Relaxed structures: NbW2Mo3C6

A uniaxial stress strained NbW2Mo3C6 along [11-20]. Positive strain is tensile. The atoms and the rest of the lattice relaxed, so that the only stress is the imposed one.

NbW2Mo3C6 (P3m1), +1.5% uniaxial strain along [11-20], relaxed in r2SCAN (VASP):
{"group": "Cm", "cell": {"a": 5.054, "b": 2.979, "c": 17.01, "beta": 90.0}, "sites": [["C", "2a", 0.1655, 0.5, 0.4221], ["C", "2a", 0.1656, 0.5, 0.2449], ["C", "2a", 0.1658, 0.5, 0.916], ["C", "2a", 0.1661, 0.5, 0.7507], ["C", "2a", 0.1661, 0.5, 0.0808], ["C", "2a", 0.1663, 0.5, 0.5856], ["Mo", "2a", 0.0003, 0, 0.5014], ["Mo", "2a", 0.0008, 0, 0.9989], ["Mo", "2a", 0.0009, 0, 0.8336], ["Nb", "2a", 0.0014, 0, 0.3335], ["W", "2a", 0.0004, 0, 0.165], ["W", "2a", 0.0008, 0, 0.6676]]}

NbW2Mo3C6 (P3m1), +1.5% uniaxial strain along [11-20], relaxed in PBE (VASP):
{"group": "Cm", "cell": {"a": 5.062, "b": 2.983, "c": 17.049, "beta": 90.0}, "sites": [["C", "2a", 0.1655, 0.5, 0.422], ["C", "2a", 0.1655, 0.5, 0.2451], ["C", "2a", 0.1658, 0.5, 0.916], ["C", "2a", 0.166, 0.5, 0.7509], ["C", "2a", 0.1661, 0.5, 0.0808], ["C", "2a", 0.1662, 0.5, 0.5853], ["Mo", "2a", 0.0004, 0, 0.5014], ["Mo", "2a", 0.0009, 0, 0.9988], ["Mo", "2a", 0.001, 0, 0.8336], ["Nb", "2a", 0.0013, 0, 0.3336], ["W", "2a", 0.0004, 0, 0.165], ["W", "2a", 0.0008, 0, 0.6676]]}

NbW2Mo3C6 (P3m1), +3% uniaxial strain along [11-20], relaxed in r2SCAN (VASP):
{"group": "Cm", "cell": {"a": 5.028, "b": 3.023, "c": 16.978, "beta": 90.0}, "sites": [["C", "2a", 0.1644, 0.5, 0.422], ["C", "2a", 0.1646, 0.5, 0.2449], ["C", "2a", 0.1654, 0.5, 0.916], ["C", "2a", 0.1656, 0.5, 0.0809], ["C", "2a", 0.1656, 0.5, 0.7507], ["C", "2a", 0.1657, 0.5, 0.5856], ["Mo", "2a", 0.0005, 0, 0.5014], ["Mo", "2a", 0.0015, 0, 0.9989], ["Mo", "2a", 0.0016, 0, 0.8336], ["Nb", "2a", 0.0027, 0, 0.3335], ["W", "2a", 0.0008, 0, 0.165], ["W", "2a", 0.0015, 0, 0.6676]]}

NbW2Mo3C6 (P3m1), +3% uniaxial strain along [11-20], relaxed in PBE (VASP):
{"group": "Cm", "cell": {"a": 5.036, "b": 3.027, "c": 17.016, "beta": 90.0}, "sites": [["C", "2a", 0.1644, 0.5, 0.4219], ["C", "2a", 0.1646, 0.5, 0.2451], ["C", "2a", 0.1653, 0.5, 0.916], ["C", "2a", 0.1655, 0.5, 0.0808], ["C", "2a", 0.1655, 0.5, 0.7508], ["C", "2a", 0.1656, 0.5, 0.5854], ["Mo", "2a", 0.0007, 0, 0.5014], ["Mo", "2a", 0.0016, 0, 0.9988], ["Mo", "2a", 0.0017, 0, 0.8336], ["Nb", "2a", 0.0026, 0, 0.3336], ["W", "2a", 0.001, 0, 0.165], ["W", "2a", 0.0016, 0, 0.6676]]}

NbW2Mo3C6 (P3m1), +4.5% uniaxial strain along [11-20], relaxed in r2SCAN (VASP):
{"group": "Cm", "cell": {"a": 5.002, "b": 3.067, "c": 16.95, "beta": 90.01}, "sites": [["C", "2a", 0.1634, 0.5, 0.422], ["C", "2a", 0.1637, 0.5, 0.2449], ["C", "2a", 0.1651, 0.5, 0.0809], ["C", "2a", 0.1652, 0.5, 0.9159], ["C", "2a", 0.1652, 0.5, 0.5856], ["C", "2a", 0.1654, 0.5, 0.7507], ["Mo", "2a", 0.0007, 0, 0.5014], ["Mo", "2a", 0.0022, 0, 0.9989], ["Mo", "2a", 0.0024, 0, 0.8336], ["Nb", "2a", 0.0034, 0, 0.3335], ["W", "2a", 0.0011, 0, 0.165], ["W", "2a", 0.0022, 0, 0.6675]]}

NbW2Mo3C6 (P3m1), +4.5% uniaxial strain along [11-20], relaxed in PBE (VASP):
{"group": "Cm", "cell": {"a": 5.011, "b": 3.071, "c": 16.987, "beta": 90.0}, "sites": [["C", "2a", 0.1635, 0.5, 0.4219], ["C", "2a", 0.1637, 0.5, 0.2451], ["C", "2a", 0.165, 0.5, 0.0809], ["C", "2a", 0.165, 0.5, 0.916], ["C", "2a", 0.1651, 0.5, 0.5854], ["C", "2a", 0.1652, 0.5, 0.7508], ["Mo", "2a", 0.0009, 0, 0.5014], ["Mo", "2a", 0.0022, 0, 0.9988], ["Mo", "2a", 0.0023, 0, 0.8336], ["Nb", "2a", 0.0035, 0, 0.3336], ["W", "2a", 0.0013, 0, 0.165], ["W", "2a", 0.0024, 0, 0.6676]]}

NbW2Mo3C6 (P3m1), +4.5% uniaxial strain along [11-20], other dimensions held, relaxed in r2SCAN (VASP):
{"group": "Cm", "cell": {"a": 5.083, "b": 3.067, "c": 17.042, "beta": 90.0}, "sites": [["C", "2a", 0.1643, 0.5, 0.4222], ["C", "2a", 0.1646, 0.5, 0.2446], ["C", "2a", 0.1655, 0.5, 0.9159], ["C", "2a", 0.1658, 0.5, 0.0809], ["C", "2a", 0.1659, 0.5, 0.7506], ["C", "2a", 0.1659, 0.5, 0.5858], ["Mo", "2a", 0.0003, 0, 0.5015], ["Mo", "2a", 0.0015, 0, 0.9989], ["Mo", "2a", 0.0016, 0, 0.8336], ["Nb", "2a", 0.0024, 0, 0.3335], ["W", "2a", 0.0006, 0, 0.1649], ["W", "2a", 0.0015, 0, 0.6676]]}

NbW2Mo3C6 (P3m1), +4.5% uniaxial strain along [11-20], other dimensions held, relaxed in PBE (VASP):
{"group": "Cm", "cell": {"a": 5.091, "b": 3.071, "c": 17.08, "beta": 90.0}, "sites": [["C", "2a", 0.1644, 0.5, 0.4221], ["C", "2a", 0.1645, 0.5, 0.2449], ["C", "2a", 0.1655, 0.5, 0.9159], ["C", "2a", 0.1656, 0.5, 0.0809], ["C", "2a", 0.1657, 0.5, 0.7507], ["C", "2a", 0.1658, 0.5, 0.5856], ["Mo", "2a", 0.0005, 0, 0.5014], ["Mo", "2a", 0.0015, 0, 0.9988], ["Mo", "2a", 0.0016, 0, 0.8336], ["Nb", "2a", 0.0024, 0, 0.3336], ["W", "2a", 0.0008, 0, 0.1649], ["W", "2a", 0.0016, 0, 0.6676]]}
